Relaxed structures: ScTaPd2Sn2

Films of ScTaPd2Sn2 with (11-20) faces were cut to different thicknesses. Each has the bulk's composition, and bare surfaces. Indices refer to the conventional cell of the ordered crystal (R3m). On the cubic axes of the simpler crystal in which Sc and Ta aren't told apart, (11-20) is of the type {110}. The in-plane lattice was held at the bulk's, and all atoms relaxed.

The (11-20) surface of ScTaPd2Sn2 (R3m), 4.5 Å film, relaxed in PBE (GPAW):
12
Lattice="7.7466 0.0003 0 -2.557 7.2719 0 0 0 15.2274" pbc="T T F"
Sn 1.11 1.959 6.349
Sn 3.882 5.461 6.331
Pd -1.15 6.257 6.361
Pd 3.928 2.704 6.514
Sc 1.383 7.255 6.68
Ta 6.434 3.635 7.021
Ta 5.155 7.271 8.206
Sc 2.662 3.619 8.547
Pd 2.649 6.34 8.713
Sn 5.161 1.825 8.897
Pd 0.129 2.621 8.866
Sn -0.168 5.595 8.879

The (11-20) surface of ScTaPd2Sn2 (R3m), 6.7 Å film, relaxed in PBE (GPAW):
18
Lattice="7.7466 0.0003 0 -2.557 7.2719 0 0 0 17.4548" pbc="T T F"
Sn 1.105 1.907 6.288
Sn 3.908 5.476 6.289
Pd 3.93 2.713 6.536
Sc 1.308 7.253 6.517
Pd -1.262 6.334 6.643
Ta 6.42 3.67 6.684
Ta 0.082 0.024 8.727
Sn 5.18 1.75 8.727
Pd -0.059 2.703 8.727
Sc 2.651 3.562 8.727
Sn 0.156 5.435 8.727
Pd 2.744 6.36 8.727
Ta 6.42 3.67 10.771
Pd -1.262 6.334 10.811
Pd 3.93 2.713 10.919
Sc 1.308 7.253 10.938
Sn 1.105 1.907 11.167
Sn 3.908 5.476 11.166

The (11-20) surface of ScTaPd2Sn2 (R3m), 8.9 Å film, relaxed in PBE (GPAW):
24
Lattice="7.7466 0.0003 0 -2.557 7.2719 0 0 0 19.6822" pbc="T T F"
Sn 3.888 5.474 6.231
Sn 1.035 1.937 6.326
Pd 3.907 2.704 6.537
Sc 1.327 7.246 6.528
Pd -1.274 6.329 6.599
Ta 6.406 3.657 6.783
Ta 0.042 0.013 8.636
Sn 5.19 1.782 8.743
Sc 2.65 3.599 8.662
Sn 0.118 5.45 8.736
Pd 2.731 6.366 8.677
Pd -0.035 2.712 8.835
Pd -1.313 6.348 10.847
Sn 1.397 1.814 10.946
Sn 3.911 5.418 10.939
Pd 4.009 2.73 11.006
Ta -1.237 3.649 11.047
Sc 1.372 7.235 11.02
Ta 7.684 0.021 12.899
Pd 0.005 2.693 13.083
Pd 2.628 6.34 13.145
Sc 2.606 3.61 13.155
Sn -0.244 5.573 13.356
Sn 5.167 1.838 13.451
